K4SiGeSb4 (I222)

K4SiGeSb4 was derived from K2SiAs2 (Ibam) by replacing 50% of the Si by Ge in an ordered pattern, then replacing As by Sb.

We optimised the atoms and lattice with plane-wave HSE06 in our DFT code, keeping the symmetry. For comparison we relaxed it with r2SCAN (our DFT code) and the machine-learned potential SevenNet-0.

Computing times, on virtual CPUs of a shared AMD EPYC server
Method | k-points | One run
HSE06 (our DFT code) | 5×5×5 | 1.7 min on 8 CPUs
HSE06 (VASP) | 3×3×3 | not given
r2SCAN (our DFT code) | 5×5×5 | 2.8 min on 1 CPU
MS2 (GPAW) | 5×5×5 | not given
SCAN+rVV10 (VASP) | 5×5×5 | not given
ωB97X (VASP) | 3×3×3 | not given
SevenNet-0 | n/a | under 1 s on 1 CPU
One run is the wall time to compute the 10-atom cell from scratch, at fixed geometry with those k-points, plus any analysis of its bands, orbitals and charges, which differs between methods. Semilocal runs correct the energies, forces and stresses of HSE06 (VASP) for a coarse k-mesh, and a single run's time leaves them out.

Spin-orbit coupling is left out of the properties listed below, though the crystal holds Sb. A review of the runs doubts the band gap from ωB97X (VASP), as the k-points may have missed a band edge, or a crossing of bands.

The crystal is orthorhombic (I222). Its primitive cell in POSCAR format:
K4SiGeSb4
1.0
-3.6838 7.0908 3.5436
3.6838 -7.0908 3.5436
3.6838 7.0908 -3.5436
Ge Si K Sb
1 1 4 4
Direct
0.75 0.75 0
0.25 0.25 0
0.8611 0.6675 0.5307
0.1368 0.3303 0.4693
0.6389 0.1697 0.8065
0.3632 0.8325 0.1935
0.5998 0.6609 0.2738
0.387 0.326 0.7262
0.9002 0.174 0.061
0.113 0.8391 0.939

K has 1 Ge at 3.59, 6 Sb at 3.63 to 3.81 and 1 Si at 3.60 Å.

At 0 K, PBEsol in our DFT code finds no imaginary vibration at the zone centre.

Band gap (eV): HSE06 gives 1.03, r2SCAN gives 0.62
Formation energy (eV/atom): HSE06 gives −0.355, r2SCAN gives −0.411, SevenNet-0 gives −0.343
Volume per atom (Å³): HSE06 gives 37.03, r2SCAN gives 36.81, SevenNet-0 gives 38.24
Bulk modulus (GPa): SevenNet-0 gives 12
Harmonic-mean electron mass (m_e): r2SCAN gives 0.865
Harmonic-mean hole mass (m_e): r2SCAN gives 0.81

In HSE06 the gap is direct. ωB97X typically makes a semiconductor's gap 4.2 eV too wide. The hybrid ωB97X in the program VASP disagrees on the band gap, giving 4.98 eV. Local-orbital LDA in the program CP2K disagrees on the band gap, giving 0.24 eV.